Y6Fe4AgAu (I4/mmm)

Y6Fe4AgAu was modelled from Y3Ru2Au (P4/mmm) by replacing Ru by Cu, then replacing 50% of the Au by Ag in an ordered pattern, then replacing Cu by Fe.

We optimised the atoms and lattice with plane-wave PBEsol, keeping the symmetry. For comparison we relaxed it with the hybrid HSE06 and the machine-learned potential MACE-MPA-0.

Computing times, on virtual CPUs of a shared AMD EPYC server
Method | k-points | One run
PBEsol | 7×7×7 | 1.7 min on 1 CPU
r2SCAN | 7×7×7 | 67 s on 2 CPUs
HSEsol | 7×7×7 | 88 s on 16 CPUs
HSE06 | 7×7×7 | 2.5 min on 16 CPUs
MACE-MPA-0 | n/a | under 1 s on 1 CPU
PBEsol+DMFT (w2dynamics) | 8×8×8 | not given
One run is the wall time to compute the 12-atom cell from scratch, at fixed geometry with those k-points, plus any analysis of its bands, orbitals and charges, which differs between methods. DMFT's k-points and times are for primitive cells, which can have fewer atoms, and one run covers its bands and all the iterations of its loop.

PBEsol: This metal's phonons change too much with the k-mesh or smearing to give. HSE06 tends to make a metal's bands too wide and its moments too large, so a GGA is often nearer to measurement. Bulk Y6Fe4AgAu was computed with parallel spins. At its relaxed geometry under PBEsol, the lower of two antiparallel starts ends within 15 meV per magnetic atom, so the true order is left open.

The crystal is tetragonal (I4/mmm). Its primitive cell in extended XYZ format, in Å:
12
Lattice="-3.3746 3.3746 0 -3.3746 -3.3746 0 3.3746 0 10.4513" pbc="T T T"
Y 0 0 0
Y -3.375 0 0
Y 0 0 3.279
Y -3.375 0 3.279
Y 0 0 7.172
Y -3.375 0 7.172
Fe -1.687 -1.687 1.667
Fe -1.687 1.687 1.653
Fe -1.687 -1.687 8.785
Fe -1.687 1.687 8.799
Ag -1.687 -1.687 5.226
Au -1.687 1.687 5.226

Formation energy (eV/atom): PBEsol gives −0.063, MACE-MPA-0 gives −0.072
Spin moment per atom (μB): PBEsol gives 0.38, HSE06 gives 1.05
Volume per atom (Å³): PBEsol gives 19.84, MACE-MPA-0 gives 21.43
Bulk modulus (GPa): PBEsol gives 73, MACE-MPA-0 gives 49

It has no band gap in PBEsol, and the states at the Fermi level are mainly Fe d. It has none in HSEsol or HSE06 either. Dynamical mean-field theory (PBEsol+DMFT in w2dynamics; U = 6.6 eV and J = 0.82 eV on Fe d) describes the paramagnet at 600 K. Such results depend on U and J. The paramagnet is a metal whose quasiparticles are damped, so its mass enhancement is rough. It has a mass enhancement of 2.1 and unscreened d moments of up to 1.2 μB.

At 0 K, PBEsol finds no imaginary vibration at the zone centre.